Relaxed structures: NaLiNb2O6

One point defect at a time was put into NaLiNb2O6: O vacancy (4-fold site); Li-on-Nb antisite (site 1 of 2). The perfect cell has 40 atoms. Its lattice was held, and the atoms relaxed.

A neutral O vacancy (4-fold site) in NaLiNb2O6 (R3), 40-atom cell, relaxed in PBEsol (Quantum ESPRESSO):
39
Lattice="5.3414 -3.0838 4.605 0 6.1677 4.605 -5.3414 -3.0838 4.605" pbc="T T T"
Nb -0.012 0.005 0.066
Nb 0.005 3.094 2.33
O 1.118 -2.073 3.211
O -2.299 0.086 3.234
O 1.168 1.914 3.245
Na -0.001 -0.04 3.597
Nb 0.002 -3.121 4.664
Nb -2.652 1.545 4.693
Nb 2.67 1.522 4.676
O 1.642 -3.423 5.533
O -0.522 -1.454 5.51
O -3.715 -3.368 5.596
O 4.767 -1.531 5.599
O -3.718 0.265 5.598
O -1.014 1.307 5.635
O 2.111 3.105 5.558
O -1.054 4.891 5.591
O 1.633 0.311 5.659
Li -0.028 3.139 6.22
Li -2.814 -1.585 6.307
Li 2.728 -1.52 6.346
Nb -0.074 -0.097 6.854
Nb -2.673 4.612 6.92
Nb 2.678 4.603 6.902
O 3.859 3.468 7.844
O 1.1 -5.059 7.882
O -2.258 -3.034 7.852
O 1.153 -1.035 7.927
O -1.59 -0.391 7.87
O 3.775 -0.428 7.878
O -4.917 1.587 7.864
O -1.476 3.502 7.872
Na 2.609 1.526 8.201
Na 0.025 -3.071 8.313
Na -2.677 1.567 8.263
O -1.053 1.767 10.136
O -1.022 -1.837 10.187
O 2.083 0.017 10.22
Li 0.026 -0.022 10.873

A neutral Li-on-Nb antisite (site 1 of 2) in NaLiNb2O6 (R3), 40-atom cell, spin-polarized, relaxed in PBEsol (Quantum ESPRESSO):
{"group": "R3", "cell": {"a": 10.683, "c": 13.815}, "sites": [["Li", "3a", 0, 0, 0.0009], ["Li", "3a", 0, 0, 0.812], ["Li", "9b", 0.1667, 0.3473, 0.1147], ["Na", "3a", 0, 0, 0.2415], ["Na", "9b", 0.1755, 0.8193, 0.6007], ["Nb", "3a", 0, 0, 0.5023], ["Nb", "9b", 0.0015, 0.5004, 0.0013], ["Nb", "9b", 0.0043, 0.4964, 0.4985], ["O", "9b", 0.0002, 0.2145, 0.2395], ["O", "9b", 0.0027, 0.802, 0.7314], ["O", "9b", 0.0054, 0.3054, 0.7377], ["O", "9b", 0.0146, 0.7215, 0.2288], ["O", "9b", 0.0323, 0.866, 0.4022], ["O", "9b", 0.0648, 0.1666, 0.9058], ["O", "9b", 0.1651, 0.671, 0.7564], ["O", "9b", 0.1701, 0.0366, 0.5661]]}
